Computed properties of Cs2NaLiSiO4 (P1)

This crystal was derived from Cs2Li2TiO4 (P-1) by replacing Ti by Si, then replacing 50% of the Li by Na in an ordered pattern.

How was it computed?
We optimised the atoms and lattice with plane-wave PBE in VASP. We then ran the hybrid HSE06 (Quantum ESPRESSO) on the result. For comparison we relaxed it with the machine-learned potential MACE-MPA-0.

Computing times, on virtual CPUs of a shared server
Method | k-points | One run
PBE (VASP) | 4×4×3 | not given
TPSS (VASP) | 4×4×3 | not given
HSE06 (Quantum ESPRESSO) | 2×2×1 | 4.3 min on 12 CPUs
MACE-MPA-0 | n/a | under 1 s on 1 CPU
One run is the wall time to compute the 18-atom cell from scratch, at fixed geometry with those k-points, plus any analysis of its bands, orbitals and charges, which differs between methods.

Where are the atoms?
The crystal is triclinic (P1). Its primitive cell in fractional coordinates:
a, b, c = 5.884, 6.047, 9.336 Å; α, β, γ = 84.46°, 78.24°, 91.44°
Na 0.9403 0.1742 0.4339
Na 0.305 0.4099 0.5713
Li 0.004 0.8134 0.5978
Li 0.7433 0.5846 0.4075
O 0.9978 0.5519 0.7226
O 0.0139 0.4565 0.2653
O 0.9961 0.8231 0.3943
O 0.015 0.1183 0.6654
O 0.2607 0.8212 0.1129
O 0.6843 0.2447 0.8906
O 0.4127 0.6176 0.3469
O 0.6687 0.365 0.5982
Si 0.1783 0.6805 0.2768
Si 0.8345 0.3209 0.7236
Cs 0.4454 0.8627 0.7428
Cs 0.5325 0.1516 0.2484
Cs 0.7838 0.7251 0.0216
Cs 0.1838 0.2788 0.9801

What does the calculation predict?
Property | PBE | HSE06 | MACE-MPA-0
Band gap (eV) | 3.27 | 4.75 | n/a
Formation energy (eV/atom) | −2.079 | n/a | −2.186
Volume per atom (Å³) | 17.97 | n/a | 18.16
Bulk modulus (GPa) | n/a | n/a | 37

In PBE the gap is nearly direct; the valence edge is mainly O p; the conduction edge is mainly Cs s and O s.

What is known of its stability?
At 0 K, MACE-MPA-0 finds no imaginary vibration in a supercell of 72 atoms. Its PBE energy of mixing from Cs2Li2SiO4 and Cs2Na2SiO4 in the P-1 structure is +17 meV/atom.